Relaxed structures: HfPdSn

In HfPdSn, every Hf atom was replaced by Ti or Zr. Each began in the structure of HfPdSn, and the atoms and the lattice relaxed within its symmetry.

HfPdSn (F-43m), relaxed in revPBE (Quantum ESPRESSO):
{"group": "F-43m", "cell": {"a": 6.406}, "sites": [["Hf", "4a", 0, 0, 0], ["Pd", "4d", 0.25, 0.25, 0.75], ["Sn", "4b", 0, 0, 0.5]]}

HfPdSn (F-43m), relaxed in optB88-vdW (CP2K):
{"group": "F-43m", "cell": {"a": 6.386}, "sites": [["Hf", "4a", 0, 0, 0], ["Pd", "4d", 0.25, 0.25, 0.75], ["Sn", "4b", 0, 0, 0.5]]}

TiPdSn (F-43m), relaxed in optB88-vdW (CP2K):
{"group": "F-43m", "cell": {"a": 6.243}, "sites": [["Pd", "4d", 0.25, 0.25, 0.75], ["Sn", "4b", 0, 0, 0.5], ["Ti", "4a", 0, 0, 0]]}

ZrPdSn (F-43m), relaxed in revPBE (Quantum ESPRESSO):
{"group": "F-43m", "cell": {"a": 6.42}, "sites": [["Pd", "4d", 0.25, 0.25, 0.75], ["Sn", "4b", 0, 0, 0.5], ["Zr", "4a", 0, 0, 0]]}

ZrPdSn (F-43m), relaxed in optB88-vdW (CP2K):
{"group": "F-43m", "cell": {"a": 6.427}, "sites": [["Pd", "4d", 0.25, 0.25, 0.75], ["Sn", "4b", 0, 0, 0.5], ["Zr", "4a", 0, 0, 0]]}

TiPdSn (F-43m), held on the lattice of HfPdSn, relaxed in optB88-vdW (CP2K):
{"group": "F-43m", "cell": {"a": 6.386}, "sites": [["Pd", "4d", 0.25, 0.25, 0.75], ["Sn", "4b", 0, 0, 0.5], ["Ti", "4a", 0, 0, 0]]}
